Relaxed structures: Cu2TlSe2

Films of Cu2TlSe2 with (101) faces were cut to different thicknesses. Each has the bulk's composition, and bare surfaces. Indices refer to the conventional cell of the ordered crystal (I4/mmm). The in-plane lattice was held at the bulk's, and all atoms relaxed.

Cu2TlSe2 (I4/mmm), relaxed in PBEsol (Quantum ESPRESSO):
{"group": "I4/mmm", "cell": {"a": 3.77, "c": 14.074}, "sites": [["Cu", "4d", 0, 0.5, 0.25], ["Se", "4e", 0, 0, 0.3595], ["Tl", "2a", 0, 0, 0]]}
